Crystal record: Ge2AlTaO6 (P4/mmm)

This crystal was derived from Pb2InTaO6 (P4/mmm; itself made from PbTiO3 by substitution) by replacing Pb by Ca, then replacing In by Al, then replacing Ca by Ge.

How was it computed?
The geometry is from PBE (GPAW, 800 eV cutoff) under symmetry constraints. Single-point runs followed with the hybrid PBE0 (our DFT code). Values from the machine-learned potential MACE-MPA-0 and rSCAN (VASP) follow a separate relaxation.

Computing times, on virtual CPUs of a shared Intel Xeon (Granite Rapids) server
Method | k-points | One run
PBE (GPAW) | 7×7×4 | 3.2 min on 2 CPUs
rSCAN (VASP) | 7×7×4 | not given
PBE0 (our DFT code) | 4×4×2 | not given
MACE-MPA-0 | n/a | under 1 s on 1 CPU
One run is the wall time to compute the 10-atom cell from scratch, at fixed geometry with those k-points, plus any analysis of its bands, orbitals and charges, which differs between methods.

A machine-learned potential finds that this structure, once disturbed, distorts and gains at least 132 meV per atom.

Where are the atoms?
The crystal is tetragonal (P4/mmm). Its primitive cell in extended XYZ format, in Å:
10
Lattice="3.8988 0 0 0 3.8988 0 0 0 7.7492" pbc="T T T"
O 0 1.949 0
O 1.949 0 0
O 1.949 1.949 5.879
O 0 1.949 3.875
O 1.949 0 3.875
O 1.949 1.949 1.871
Al 1.949 1.949 0
Ta 1.949 1.949 3.875
Ge 0 0 6.211
Ge 0 0 1.539

Ta has 6 O at 1.95 to 2.00 Å.

What is known of its stability?
At 0 K, PBE finds it unstable, with imaginary vibration at the zone centre (down to 250i cm⁻¹).

What does the calculation predict?
Band gap (eV): PBE gives 1.21, PBE0 gives 2.98, rSCAN gives 1.56
Formation energy (eV/atom): PBE gives −1.929, MACE-MPA-0 gives −2.115, rSCAN gives −2.140
Volume per atom (Å³): PBE gives 11.78, MACE-MPA-0 gives 11.95, rSCAN gives 11.43
Harmonic-mean electron mass (m_e): PBE gives 0.256, rSCAN gives 0.266
Highest TO phonon at Γ (cm⁻¹): PBE gives 775, MACE-MPA-0 gives 753

In PBE the gap is indirect; the valence edge is mainly O p; the conduction edge is mainly Ge p.